Relaxed structures: BaMoAsO6

In BaMoAsO6, every Ba atom was replaced by Ca or Sr. Each began in the structure of BaMoAsO6, and the atoms and the lattice relaxed within its symmetry.

BaMoAsO6 (P312), spin-polarized, relaxed in vdW-DF2 (SIESTA) (doubtful):
{"group": "P312", "cell": {"a": 5.398, "c": 5.639}, "sites": [["As", "1f", "2/3", "1/3", 0.5], ["Ba", "1a", 0, 0, 0], ["Mo", "1d", "1/3", "2/3", 0.5], ["O", "6l", 0.0049, 0.4107, 0.7043]]}

CaMoAsO6 (P312), spin-polarized, relaxed in PBEsol (our DFT code) (doubtful):
{"group": "P312", "cell": {"a": 5.085, "c": 4.959}, "sites": [["As", "1f", "2/3", "1/3", 0.5], ["Ca", "1a", 0, 0, 0], ["Mo", "1d", "1/3", "2/3", 0.5], ["O", "6l", 0.3833, 0.0101, 0.7123]]}

CaMoAsO6 (P312), spin-polarized, relaxed in PBEsol+U (VASP):
{"group": "P312", "cell": {"a": 5.088, "c": 4.962}, "sites": [["As", "1f", "2/3", "1/3", 0.5], ["Ca", "1a", 0, 0, 0], ["Mo", "1d", "1/3", "2/3", 0.5], ["O", "6l", 0.387, 0.0165, 0.7122]]}

CaMoAsO6 (P312), spin-polarized, relaxed in HSE06 (our DFT code):
{"group": "P312", "cell": {"a": 5.061, "c": 5.015}, "sites": [["As", "1f", "2/3", "1/3", 0.5], ["Ca", "1a", 0, 0, 0], ["Mo", "1d", "1/3", "2/3", 0.5], ["O", "6l", 0.3912, 0.018, 0.707]]}

CaMoAsO6 (P312), spin-polarized, relaxed in vdW-DF2 (SIESTA) (doubtful):
{"group": "P312", "cell": {"a": 5.316, "c": 5.011}, "sites": [["As", "1f", "2/3", "1/3", 0.5], ["Ca", "1a", 0, 0, 0], ["Mo", "1d", "1/3", "2/3", 0.5], ["O", "6l", 0.0057, 0.3785, 0.72]]}

SrMoAsO6 (P312), relaxed in PBEsol (our DFT code):
{"group": "P312", "cell": {"a": 5.127, "c": 5.276}, "sites": [["As", "1f", "2/3", "1/3", 0.5], ["Mo", "1d", "1/3", "2/3", 0.5], ["O", "6l", 0.3965, 0.0093, 0.7036], ["Sr", "1a", 0, 0, 0]]}

SrMoAsO6 (P312), relaxed in PBEsol+U (VASP):
{"group": "P312", "cell": {"a": 5.14, "c": 5.284}, "sites": [["As", "1f", "2/3", "1/3", 0.5], ["Mo", "1d", "1/3", "2/3", 0.5], ["O", "6l", 0.3954, 0.0095, 0.7033], ["Sr", "1a", 0, 0, 0]]}

SrMoAsO6 (P312), relaxed in HSE06 (our DFT code):
{"group": "P312", "cell": {"a": 5.104, "c": 5.327}, "sites": [["As", "1f", "2/3", "1/3", 0.5], ["Mo", "1d", "1/3", "2/3", 0.5], ["O", "6l", 0.4004, 0.0131, 0.6986], ["Sr", "1a", 0, 0, 0]]}

SrMoAsO6 (P312), relaxed in vdW-DF2 (SIESTA):
{"group": "P312", "cell": {"a": 5.359, "c": 5.302}, "sites": [["As", "1f", "2/3", "1/3", 0.5], ["Mo", "1d", "1/3", "2/3", 0.5], ["O", "6l", 0.0049, 0.3937, 0.7124], ["Sr", "1a", 0, 0, 0]]}

CaMoAsO6 (P312), held on the lattice of BaMoAsO6, relaxed in r2SCAN (our DFT code):
{"group": "P312", "cell": {"a": 5.158, "c": 5.673}, "sites": [["As", "1f", "2/3", "1/3", 0.5], ["Ca", "1a", 0, 0, 0], ["Mo", "1d", "1/3", "2/3", 0.5], ["O", "6l", 0.3908, 0.0112, 0.6889]]}

CaMoAsO6 (P312), held on the lattice of BaMoAsO6, relaxed in PBEsol (our DFT code):
{"group": "P312", "cell": {"a": 5.168, "c": 5.6}, "sites": [["As", "1f", "2/3", "1/3", 0.5], ["Ca", "1a", 0, 0, 0], ["Mo", "1d", "1/3", "2/3", 0.5], ["O", "6l", 0.3871, 0.0067, 0.6923]]}

CaMoAsO6 (P312), held on the lattice of BaMoAsO6, relaxed in PBEsol+U (VASP):
{"group": "P312", "cell": {"a": 5.164, "c": 5.625}, "sites": [["As", "1f", "2/3", "1/3", 0.5], ["Ca", "1a", 0, 0, 0], ["Mo", "1d", "1/3", "2/3", 0.5], ["O", "6l", 0.3866, 0.0073, 0.6922]]}

CaMoAsO6 (P312), held on the lattice of BaMoAsO6, relaxed in HSE06 (our DFT code):
{"group": "P312", "cell": {"a": 5.136, "c": 5.683}, "sites": [["As", "1f", "2/3", "1/3", 0.5], ["Ca", "1a", 0, 0, 0], ["Mo", "1d", "1/3", "2/3", 0.5], ["O", "6l", 0.3947, 0.012, 0.6873]]}

CaMoAsO6 (P312), held on the lattice of BaMoAsO6, relaxed in vdW-DF2 (SIESTA):
{"group": "P312", "cell": {"a": 5.398, "c": 5.639}, "sites": [["As", "1f", "2/3", "1/3", 0.5], ["Ca", "1a", 0, 0, 0], ["Mo", "1d", "1/3", "2/3", 0.5], ["O", "6l", 0.0111, 0.3822, 0.7008]]}
